Relaxed structures: TiPtSe4

In TiPtSe4, every Ti atom was replaced by Zr or Hf. Each began in the structure of TiPtSe4, and the atoms and the lattice relaxed within its symmetry.

ZrPtSe4 (P2/m), held on the lattice of TiPtSe4, relaxed in PBE+D3(BJ) (VASP):
{"group": "P2/m", "cell": {"a": 5.645, "b": 3.644, "c": 6.046, "beta": 91.65}, "sites": [["Pt", "1a", 0, 0, 0], ["Se", "2m", 0.2939, 0, 0.6757], ["Se", "2n", 0.2695, 0.5, 0.1495], ["Zr", "1f", 0, 0.5, 0.5]]}
